Trigonal Ta2NbMoC4 from first principles

Ta2NbMoC4 was derived from Hf2NbMoC4 (R3m; itself made from Zr2NbMoC4 by substitution) by replacing Hf by Ta.

How was it computed?
PBE: plane-wave DFT (VASP), gave the structure
PET-OMat-S: machine-learned potential, relaxed for itself

Computing times, on virtual CPUs of a shared server
Method | k-points | One run
PBE (VASP) | 13×13×13 | 4 min on 2 CPUs
MS2 (VASP) | 13×13×13 | 4.5 min on 12 CPUs
PET-OMat-S | n/a | under 1 s on 1 CPU
One run is the wall time to compute the 8-atom cell from scratch, at fixed geometry with those k-points, plus any analysis of its bands, orbitals and charges, which differs between methods.

A machine-learned potential finds that this structure, once disturbed, distorts and gains at least 8 meV per atom. The density of states is a broadened average over interpolated bands, and can be 20% or more from the value at the Fermi level itself. The formation energy's elemental references include diamond-cubic C.

Where are the atoms?
The crystal is trigonal (R3m). Its primitive cell in fractional coordinates:
a, b, c = 3.151, 3.151, 10.424 Å; α, β, γ = 90°, 98.69°, 120°
C 0.5015 0.2508 0.7523
C 0.9994 0.4997 0.4991
C 0.0017 0.0008 0.0025
C 0.4973 0.7486 0.2459
Nb 0.249 0.1245 0.3735
Mo 0.7493 0.3746 0.1239
Ta 0.7492 0.8746 0.6238
Ta 0.2526 0.6263 0.8789

What does the calculation predict?
Property | Method and value
Formation energy (eV/atom) | PBE gives −0.449, PET-OMat-S gives −0.416
Volume per atom (Å³) | PBE gives 11.03, PET-OMat-S gives 11.08
Density of states at E_F (states/eV per atom) | PBE gives 0.40

It has no band gap in PBE.

What is known of its stability?
At 0 K, PET-OMat-S finds it unstable, with imaginary vibration at the zone centre (down to 60i cm⁻¹).